Relaxed structures: Pd8PI

A uniaxial stress strained Pd8PI along [110]. Positive strain is tensile. The atoms and the rest of the lattice relaxed, so that the only stress is the imposed one.

Pd8PI (P-4), -2% uniaxial strain along [110], relaxed in PBE (VASP):
{"group": "P2", "cell": {"a": 5.257, "b": 5.972, "c": 5.257, "beta": 91.28}, "sites": [["I", "1a", 0, 0.9987, 0], ["P", "1d", 0.5, 0.5002, 0.5], ["Pd", "2e", 0.1406, 0.6311, 0.2783], ["Pd", "2e", 0.2523, 0.1737, 0.3849], ["Pd", "2e", 0.2794, 0.3687, 0.8568], ["Pd", "2e", 0.3844, 0.8271, 0.7462]]}

Pd8PI (P-4), -1% uniaxial strain along [110], relaxed in PBE (VASP):
{"group": "P2", "cell": {"a": 5.28, "b": 5.929, "c": 5.281, "beta": 90.64}, "sites": [["I", "1a", 0, 0.9993, 0], ["P", "1d", 0.5, 0.5001, 0.5], ["Pd", "2e", 0.1415, 0.6317, 0.2796], ["Pd", "2e", 0.2522, 0.1728, 0.3853], ["Pd", "2e", 0.2798, 0.3683, 0.8573], ["Pd", "2e", 0.3851, 0.8275, 0.7472]]}

Pd8PI (P-4), +1% uniaxial strain along [110], relaxed in PBE (VASP):
{"group": "P2", "cell": {"a": 5.325, "b": 5.851, "c": 5.329, "beta": 90.63}, "sites": [["I", "1a", 0, 0.0004, 0], ["P", "1d", 0.5, 0.4998, 0.5], ["Pd", "2e", 0.1421, 0.3673, 0.2813], ["Pd", "2e", 0.2512, 0.8285, 0.3864], ["Pd", "2e", 0.2815, 0.6327, 0.8566], ["Pd", "2e", 0.3861, 0.1714, 0.7484]]}

Pd8PI (P-4), +2% uniaxial strain along [110], relaxed in PBE (VASP):
{"group": "P2", "cell": {"a": 5.346, "b": 5.811, "c": 5.358, "beta": 91.24}, "sites": [["I", "1a", 0, 0, 0], ["P", "1d", 0.5, 0.4993, 0.5], ["Pd", "2e", 0.1417, 0.3668, 0.2817], ["Pd", "2e", 0.2505, 0.8292, 0.3872], ["Pd", "2e", 0.2827, 0.6335, 0.8556], ["Pd", "2e", 0.3865, 0.1708, 0.749]]}

Pd8PI (P-4), +2% uniaxial strain along [110], other dimensions held, relaxed in PBE (VASP):
{"group": "P2", "cell": {"a": 5.357, "b": 5.889, "c": 5.357, "beta": 91.13}, "sites": [["I", "1a", 0, 0.0005, 0], ["P", "1d", 0.5, 0.4995, 0.5], ["Pd", "2e", 0.1431, 0.3682, 0.281], ["Pd", "2e", 0.2526, 0.8275, 0.3857], ["Pd", "2e", 0.282, 0.632, 0.8545], ["Pd", "2e", 0.3855, 0.1723, 0.7469]]}
